Relaxed structures: Y2InP

One point defect at a time was put into Y2InP: P vacancy; Y-on-In antisite. The perfect cell has 28 atoms. Its lattice was held, and the atoms relaxed.

A neutral P vacancy in Y2InP (R-3m), 28-atom cell, relaxed in r2SCAN:
{"group": "R-3", "cell": {"a": 10.365, "c": 23.763}, "sites": [["In", "3a", 0, 0, 0], ["In", "18f", 0.0447, 0.2339, 0.6668], ["P", "18f", 0.0495, 0.2408, 0.1663], ["Y", "6c", 0, 0, 0.2332], ["Y", "18f", 0.0475, 0.2387, 0.4311], ["Y", "18f", 0.0479, 0.2391, 0.9013]]}

A neutral P vacancy in Y2InP (R-3m), 28-atom cell, relaxed in PBEsol:
{"group": "R-3", "cell": {"a": 10.199, "c": 23.565}, "sites": [["In", "3b", 0, 0, 0.5], ["In", "18f", 0.0443, 0.8087, 0.1667], ["P", "18f", 0.0498, 0.8091, 0.6665], ["Y", "6c", 0, 0, 0.2664], ["Y", "18f", 0.0466, 0.8096, 0.9317], ["Y", "18f", 0.0486, 0.8096, 0.4008]]}

A neutral Y-on-In antisite in Y2InP (R-3m), 28-atom cell, relaxed in r2SCAN:
{"group": "R-3", "cell": {"a": 10.365, "c": 23.763}, "sites": [["In", "18f", 0.0555, 0.4587, 0.3325], ["P", "3b", 0, 0, 0.5], ["P", "18f", 0.0523, 0.2392, 0.1712], ["Y", "3a", 0, 0, 0], ["Y", "6c", 0, 0, 0.2442], ["Y", "18f", 0.0427, 0.2343, 0.4301], ["Y", "18f", 0.0495, 0.2373, 0.8938]]}

A neutral Y-on-In antisite in Y2InP (R-3m), 28-atom cell, relaxed in PBEsol:
{"group": "R-3", "cell": {"a": 10.199, "c": 23.565}, "sites": [["In", "18f", 0.0605, 0.6014, 0.3325], ["P", "3b", 0, 0, 0.5], ["P", "18f", 0.0527, 0.8137, 0.1707], ["Y", "3a", 0, 0, 0], ["Y", "6c", 0, 0, 0.2424], ["Y", "18f", 0.042, 0.8078, 0.4308], ["Y", "18f", 0.0503, 0.812, 0.8945]]}
